Relaxed structures: Mn5Ga

Biaxial strain was applied to Mn5Ga in the (001) plane. Positive strain is tensile. Indices refer to the conventional cell of the ordered crystal (Cmmm). On the cubic axes of the simpler crystal in which Mn and Ga aren't told apart, (001) is of the type {110}. The atoms and the rest of the lattice relaxed, so that the only stress is the imposed one.

Mn5Ga (Cmmm), -0.5% biaxial strain in the (001) plane, spin-polarized, relaxed in PBEsol:
{"group": "Cmmm", "cell": {"a": 3.798, "b": 9.109, "c": 3.831}, "sites": [["Ga", "2c", 0, 0.5, 0.5], ["Mn", "2a", 0, 0, 0], ["Mn", "4i", 0, 0.3228, 0], ["Mn", "4j", 0, 0.1776, 0.5]]}

Mn5Ga (Cmmm), +0.5% biaxial strain in the (001) plane, spin-polarized, relaxed in PBEsol:
{"group": "Cmmm", "cell": {"a": 3.836, "b": 9.201, "c": 3.8}, "sites": [["Ga", "2c", 0, 0.5, 0.5], ["Mn", "2a", 0, 0, 0], ["Mn", "4i", 0, 0.322, 0], ["Mn", "4j", 0, 0.1778, 0.5]]}

Mn5Ga (Cmmm), +1% biaxial strain in the (001) plane, spin-polarized, relaxed in PBEsol:
{"group": "Cmmm", "cell": {"a": 3.855, "b": 9.246, "c": 3.784}, "sites": [["Ga", "2c", 0, 0.5, 0.5], ["Mn", "2a", 0, 0, 0], ["Mn", "4i", 0, 0.3216, 0], ["Mn", "4j", 0, 0.1779, 0.5]]}

Mn5Ga (Cmmm), +1% biaxial strain in the (001) plane, other dimensions held, spin-polarized, relaxed in PBEsol:
{"group": "Cmmm", "cell": {"a": 3.855, "b": 9.246, "c": 3.816}, "sites": [["Ga", "2c", 0, 0.5, 0.5], ["Mn", "2a", 0, 0, 0], ["Mn", "4i", 0, 0.3215, 0], ["Mn", "4j", 0, 0.1783, 0.5]]}
